Magnetic moments of Gd2Co15Ni2 (R-3m)

The starting structure is that of Nd2Fe15Co2 (R-3m), with Nd replaced by Gd, Co replaced by Ni, and Fe replaced by Co.

VASP relaxed the atoms and the lattice in PBE+U, with PBE PAW potentials (Co, Ni_pv, Gd), a 520 eV cutoff, Gaussian smearing of 0.1 eV, U = 6 eV on Gd f and 4×4×4 k-points along the computed cell's own vectors. The spins are collinear and spin–orbit coupling is left out, so no moment has an orbital part. An atom's moment is the part within a sphere round it, so the atoms' moments needn't add up to the cell's. In a test, such moments on V to Ni lay typically 0.2 to 0.4 μB from measured ordered moments. In a test, a search of spin orders like the one below ended with antiparallel spins for three in four known antiferromagnets, and with parallel ones for seven in eight ferromagnets.

Computing times, on virtual CPUs of a shared Intel Xeon server
Method | k-points | Work | Runs | Total CPU time
PBE+U (VASP) | 4×4×4 | 1 cell of 19 atoms, relaxed | 3 | 3.3 h
A total includes any relaxation, mostly from another method's geometry, and further runs for band edges, spin states, other properties or references, whose cells and meshes can differ.

The PBE+U formation energy is against the pure elements, each relaxed by the same method, and has no fitted corrections. In a test on known compounds, such values lay typically 0.05 eV per atom from measured enthalpies, and over 0.18 in one case of ten. It doesn't show whether the crystal is stable against other compounds.

The crystal is trigonal, R-3m (No. 166, hexagonal axes), with a = 8.342 Å, c = 12.071 Å. These and the sites are of the conventional cell, and the computed one has 19 atoms.

Element | Site | Position | Spin moment in PBE+U (μB)
Co | 9d | 0, 1/2, 1/2 | 1.57
Co | 18f | 0, 0.2850, 0 | 1.57
Co | 18h | 0.5008, 0.0017, 0.1537 | 1.54
Ni | 6c | 0, 0, 0.1009 | 0.60
Gd | 6c | 0, 0, 0.3418 | −7.05

Property | Method and value
Net spin moment of the 19-atom cell | PBE+U gives 8.92 μB
Formation energy | PBE+U gives −0.087 eV/atom
Volume | PBE+U gives 12.76 Å³ per atom

In PBE+U the state given has antiparallel spins that don't cancel, and no gap or one of under 0.1 eV. Its spins started with sizes of 2.5 μB on Co, 1.5 μB on Ni and 7 μB on Gd. The crystal was first relaxed from a start with the spin of Gd opposed to those of the 3d metals, and one other pattern of signs was then tried at that geometry. The first state is the one given. The other had parallel spins, with a net moment of 37.28 μB for this cell, and lay 23 meV per atom of Co, Gd or Ni above it. An order that wasn't tried may lie lower. The relaxation kept the symmetry of the atoms and their starting spins. Any distortions of under 0.02 Å were then averaged out.